Relaxed structures: FeNi

Biaxial strain was applied to FeNi in the (001) plane. Positive strain is tensile. The atoms and the rest of the lattice relaxed, so that the only stress is the imposed one.

FeNi (P4/mmm), spin-polarized, relaxed in AM05 (SIESTA):
{"group": "P4/mmm", "cell": {"a": 2.459, "c": 3.532}, "sites": [["Fe", "1d", 0.5, 0.5, 0.5], ["Ni", "1a", 0, 0, 0]]}

FeNi (P4/mmm), -1% biaxial strain in the (001) plane, spin-polarized, relaxed in LDA (Quantum ESPRESSO):
{"group": "P4/mmm", "cell": {"a": 2.409, "c": 3.535}, "sites": [["Fe", "1d", 0.5, 0.5, 0.5], ["Ni", "1a", 0, 0, 0]]}

FeNi (P4/mmm), -1% biaxial strain in the (001) plane, spin-polarized, relaxed in rSCAN (VASP):
{"group": "P4/mmm", "cell": {"a": 2.482, "c": 3.573}, "sites": [["Fe", "1d", 0.5, 0.5, 0.5], ["Ni", "1a", 0, 0, 0]]}

FeNi (P4/mmm), -1% biaxial strain in the (001) plane, spin-polarized, relaxed in AM05 (SIESTA):
{"group": "P4/mmm", "cell": {"a": 2.435, "c": 3.568}, "sites": [["Fe", "1d", 0.5, 0.5, 0.5], ["Ni", "1a", 0, 0, 0]]}

FeNi (P4/mmm), +1% biaxial strain in the (001) plane, spin-polarized, relaxed in LDA (Quantum ESPRESSO):
{"group": "P4/mmm", "cell": {"a": 2.457, "c": 3.465}, "sites": [["Fe", "1d", 0.5, 0.5, 0.5], ["Ni", "1a", 0, 0, 0]]}

FeNi (P4/mmm), +1% biaxial strain in the (001) plane, spin-polarized, relaxed in rSCAN (VASP):
{"group": "P4/mmm", "cell": {"a": 2.532, "c": 3.5}, "sites": [["Fe", "1d", 0.5, 0.5, 0.5], ["Ni", "1a", 0, 0, 0]]}

FeNi (P4/mmm), +1% biaxial strain in the (001) plane, spin-polarized, relaxed in AM05 (SIESTA):
{"group": "P4/mmm", "cell": {"a": 2.484, "c": 3.495}, "sites": [["Fe", "1d", 0.5, 0.5, 0.5], ["Ni", "1a", 0, 0, 0]]}

FeNi (P4/mmm), +2% biaxial strain in the (001) plane, spin-polarized, relaxed in LDA (Quantum ESPRESSO):
{"group": "P4/mmm", "cell": {"a": 2.482, "c": 3.433}, "sites": [["Fe", "1d", 0.5, 0.5, 0.5], ["Ni", "1a", 0, 0, 0]]}

FeNi (P4/mmm), +2% biaxial strain in the (001) plane, spin-polarized, relaxed in rSCAN (VASP):
{"group": "P4/mmm", "cell": {"a": 2.557, "c": 3.467}, "sites": [["Fe", "1d", 0.5, 0.5, 0.5], ["Ni", "1a", 0, 0, 0]]}

FeNi (P4/mmm), +2% biaxial strain in the (001) plane, spin-polarized, relaxed in AM05 (SIESTA):
{"group": "P4/mmm", "cell": {"a": 2.509, "c": 3.461}, "sites": [["Fe", "1d", 0.5, 0.5, 0.5], ["Ni", "1a", 0, 0, 0]]}

FeNi (P4/mmm), +2% biaxial strain in the (001) plane, other dimensions held, spin-polarized, relaxed in LDA (Quantum ESPRESSO):
{"group": "P4/mmm", "cell": {"a": 2.482, "c": 3.5}, "sites": [["Fe", "1d", 0.5, 0.5, 0.5], ["Ni", "1a", 0, 0, 0]]}

FeNi (P4/mmm), +2% biaxial strain in the (001) plane, other dimensions held, spin-polarized, relaxed in rSCAN (VASP):
{"group": "P4/mmm", "cell": {"a": 2.557, "c": 3.537}, "sites": [["Fe", "1d", 0.5, 0.5, 0.5], ["Ni", "1a", 0, 0, 0]]}

FeNi (P4/mmm), +2% biaxial strain in the (001) plane, other dimensions held, spin-polarized, relaxed in AM05 (SIESTA):
{"group": "P4/mmm", "cell": {"a": 2.509, "c": 3.532}, "sites": [["Fe", "1d", 0.5, 0.5, 0.5], ["Ni", "1a", 0, 0, 0]]}
